Computed properties of Ti6Cr7 (R-3m)

The starting structure is a calculated one from the Open Quantum Materials Database.

How was it computed?
We optimised the atoms and lattice with plane-wave r2SCAN in VASP, keeping the symmetry. We then ran AM05 (VASP) on the result. For comparison we relaxed it with PBEsol (GPAW) and the machine-learned potential SevenNet-0.

Computing times, on virtual CPUs of a shared Intel Xeon server
Method | k-points | One run
r2SCAN (VASP) | 8×8×8 | not given
r2SCAN (GPAW) | 8×8×8 | 46 min on 8 CPUs
PBEsol (GPAW) | 8×8×8 | 12 min on 8 CPUs
AM05 (VASP) | 8×8×8 | not given
mBEEF (VASP) | 8×8×8 | not given
SevenNet-0 | n/a | under 1 s on 1 CPU
One run is the wall time to compute the 13-atom cell from scratch, at fixed geometry with those k-points, plus any analysis of its bands, orbitals and charges, which differs between methods.

The properties listed below are for a state with no moment on Cr. The density of states is a broadened average over interpolated bands, and can be 20% or more from the value at the Fermi level itself. The k-mesh alone can make changes of about 3% in the density of states, so its trend here is hardly resolved.

Where are the atoms?
data_Ti6Cr7
_symmetry_space_group_name_H-M 'R-3m'
_symmetry_Int_Tables_number 166
_cell_length_a 4.79
_cell_length_b 4.79
_cell_length_c 27.041
_cell_angle_alpha 90
_cell_angle_beta 90
_cell_angle_gamma 120
loop_
_atom_site_label
_atom_site_fract_x
_atom_site_fract_y
_atom_site_fract_z
Ti1 0 0 0.1677
Ti2 0 0 0.351
Ti3 0 0 0.4556
Cr1 0 0 0
Cr2 0.3368 0.1684 0.0739

What is known of its stability?
At 0 K, SevenNet-0 finds no imaginary vibration in a supercell of 52 atoms. In r2SCAN it is unstable against its elements.

What does the calculation predict?
Property | r2SCAN | PBEsol | SevenNet-0 | AM05
Formation energy (eV/atom) | 0.132 | −0.041 | −0.175 | n/a
Volume per atom (Å³) | 13.78 | 13.54 | 13.92 | n/a
Bulk modulus (GPa) | n/a | n/a | 193 | n/a
Density of states within 0.4 eV of E_F (states/eV per atom) | 0.99 | 1.06 | n/a | 1.10

It has no band gap in r2SCAN, and the states at the Fermi level are mainly Cr d and Ti d.